Relaxed structures: Cs2YAgCl6

The Y and Ag atoms of Cs2YAgCl6 were arranged in different patterns on the sites that they share. All patterns used one cell of 20 atoms with 4 of these sites, and the atoms and the lattice relaxed.

Cs2YAgCl6 (I4/mmm), relaxed in PBEsol (GPAW):
{"group": "I4/mmm", "cell": {"a": 7.465, "c": 10.552}, "sites": [["Ag", "2a", 0, 0, 0], ["Cl", "4e", 0, 0, 0.2535], ["Cl", "8h", 0.2464, 0.2464, 0.5], ["Cs", "4d", 0, 0.5, 0.25], ["Y", "2b", 0, 0, 0.5]]}

Cs2YAgCl6 (P4/mmm), P4/mmm order with 67% unlike pairs, relaxed in PBEsol (GPAW):
{"group": "P4/mmm", "cell": {"a": 7.543, "c": 5.229}, "sites": [["Ag", "1a", 0, 0, 0], ["Cl", "1b", 0, 0, 0.5], ["Cl", "1d", 0.5, 0.5, 0.5], ["Cl", "4j", 0.2589, 0.2589, 0], ["Cs", "2e", 0, 0.5, 0.5], ["Y", "1c", 0.5, 0.5, 0]]}

Cs2YAgCl6 (P4/mmm), P4/mmm order with 33% unlike pairs, relaxed in PBEsol (GPAW):
{"group": "P4/mmm", "cell": {"a": 5.249, "c": 11.123}, "sites": [["Ag", "1c", 0.5, 0.5, 0], ["Cl", "2e", 0, 0.5, 0.5], ["Cl", "2f", 0, 0.5, 0], ["Cl", "2h", 0.5, 0.5, 0.2706], ["Cs", "2g", 0, 0, 0.1987], ["Y", "1d", 0.5, 0.5, 0.5]]}
